NbRu4Ir (Amm2)

This crystal was built from MoRu4Ir (Amm2; itself made from Ru by substitution) by replacing Mo by Nb.

We optimised the atoms and lattice with plane-wave r2SCAN in VASP, keeping the symmetry. For comparison we relaxed it with the machine-learned potential SevenNet-l3i5.

Computing times, on virtual CPUs of a shared server
Method | k-points | One run
r2SCAN (VASP) | 12×8×12 | not given
r2SCAN (GPAW) | 12×8×12 | 11 min on 8 CPUs
SevenNet-l3i5 | n/a | under 1 s on 1 CPU
One run is the wall time to compute the 6-atom cell from scratch, at fixed geometry with those k-points, plus any analysis of its bands, orbitals and charges, which differs between methods.

The density of states is a broadened average over interpolated bands, and can be 20% or more from the value at the Fermi level itself.

The crystal is orthorhombic (Amm2). Its primitive cell in extended XYZ format, in Å:
6
Lattice="0 -2.7636 0 4.3486 0 0 0 1.3818 7.1538" pbc="T T T"
Nb 0 -1.382 5.557
Ru 2.174 0 6.366
Ru 0 0 3.161
Ru 2.174 -1.382 3.955
Ru 0 -1.382 0.862
Ir 2.174 0 1.56

Property | Method and value
Formation energy (eV/atom) | r2SCAN gives −0.103, SevenNet-l3i5 gives −0.074
Volume per atom (Å³) | r2SCAN gives 14.33, SevenNet-l3i5 gives 14.80
Density of states at E_F (states/eV per atom) | r2SCAN gives 0.92

It has no band gap in r2SCAN, and the states at the Fermi level are mainly Ru d.

At 0 K, SevenNet-l3i5 finds almost no stiffness against one strain.